MnHgS2 (Pmc21)

This crystal was built from CdHgS2 (Pmc21; itself made from CdS by substitution) by replacing Cd by Mn.

How was it computed?
The geometry is from r2SCAN (500 eV cutoff) under symmetry constraints. Values from the hybrid HSE06 and PBEsol follow a separate relaxation.

Computing times, on virtual CPUs of a shared Intel Xeon server
Method | k-points | One run
r2SCAN | 9×5×6 | 2 min on 8 CPUs
PBEsol | 9×5×6 | 2.9 min on 2 CPUs
r2SCAN+rVV10 | 9×5×6 | 1.9 min on 4 CPUs
HSE03 | 4×2×3 | 4.2 min on 2 CPUs
HSE06 | 4×2×3 | 4.3 min on 2 CPUs
One run is the wall time to compute the 8-atom cell from scratch, at fixed geometry with those k-points, plus any analysis of its bands, orbitals and charges, which differs between methods. Semilocal runs correct the energies, forces and stresses of HSE03 and HSE06 for a coarse k-mesh, and a single run's time leaves them out.

Spin-orbit coupling is left out of the properties listed below, though the crystal holds Hg. The formation energy's elemental references include antiferromagnetic fcc Mn and the S8 molecule. The HSE06 k-mesh is coarse, which can put its gap about 0.05 eV off. Bulk MnHgS2 was computed with parallel spins. At its relaxed geometry under PBEsol, the lower of two antiparallel starts ends about 200 meV per magnetic atom lower, so the moment, gap and stability given are not the ground state's.

Where are the atoms?
The crystal is orthorhombic (Pmc21). Its primitive cell in extended XYZ format, in Å:
8
Lattice="4.0846 0 0 0 7.0336 0 0 0 6.6651" pbc="T T T"
S 2.042 5.958 0.918
S 2.042 1.075 4.25
S 0 2.265 0.74
S 0 4.768 4.072
Mn 2.042 5.866 3.341
Mn 2.042 1.167 0.009
Hg 0 2.317 3.306
Hg 0 4.717 6.638

What does the calculation predict?
Band gap (eV): r2SCAN gives 0.26, HSE06 gives 1.12, PBEsol gives 0.00
Formation energy (eV/atom): r2SCAN gives −0.662, HSE06 gives −0.712, PBEsol gives −0.309
Spin moment per atom (μB): r2SCAN gives 1.25, HSE06 gives 1.25, PBEsol gives 1.25
Volume per atom (Å³): r2SCAN gives 23.94, HSE06 gives 24.22, PBEsol gives 22.97

The r2SCAN gap is so narrow that the bands may be crossed or inverted.

What is known of its stability?
At 0 K, r2SCAN finds no imaginary vibration at the zone centre.